Computed properties of Sb8SeS5 (C2/m)

Sb8SeS5 was built from Bi4Se3 (R-3m) by replacing 83.3% of the Se by S in an ordered pattern, then replacing Bi by Sb.

VASP relaxed the cell in r2SCAN+D3(BJ), with PBE PAW potentials (S, Se, Sb), a 450 eV cutoff, Gaussian smearing of 0.1 eV.

Computing times, on virtual CPUs of a shared Intel Xeon server
Method | k-points | One run
r2SCAN+D3(BJ) (VASP) | 7×4×7 | 5.1 min on 4 CPUs
mBEEF (VASP) | 7×4×7 | 8.7 min on 2 CPUs
HSE06+D3(BJ) (VASP) | 4×2×4 | 14 min on 16 CPUs
One run is the wall time to compute the 14-atom cell from scratch, at fixed geometry with those k-points, plus any analysis of its bands, orbitals and charges, which differs between methods.

The formation energy's elemental references include the S8 molecule.

Property | r2SCAN+D3(BJ)
Formation energy (eV/atom) | −0.182
Volume per atom (Å³) | 26.58

It has no band gap in r2SCAN+D3(BJ).

The crystal is monoclinic (C2/m). Its primitive cell in extended XYZ format, in Å:
14
Lattice="2.0176 3.4946 0 6.04 -3.4872 -0.0106 -1.9992 -1.1755 -13.2213" pbc="T T T"
S 0 0 0
S 2.023 1.162 -10.104
S 4.048 -2.337 -10.04
S 4.035 -2.33 -3.128
S 2.011 1.169 -3.192
Se 4.029 0.004 -0.005
Sb 6.053 -1.165 -7.438
Sb 2.018 -1.165 -7.428
Sb 0.005 -0.003 -5.794
Sb 4.04 -0.003 -5.804
Sb 6.066 -1.172 -1.767
Sb 1.995 -1.152 -1.824
Sb -0.007 0.004 -11.465
Sb 4.063 -0.016 -11.408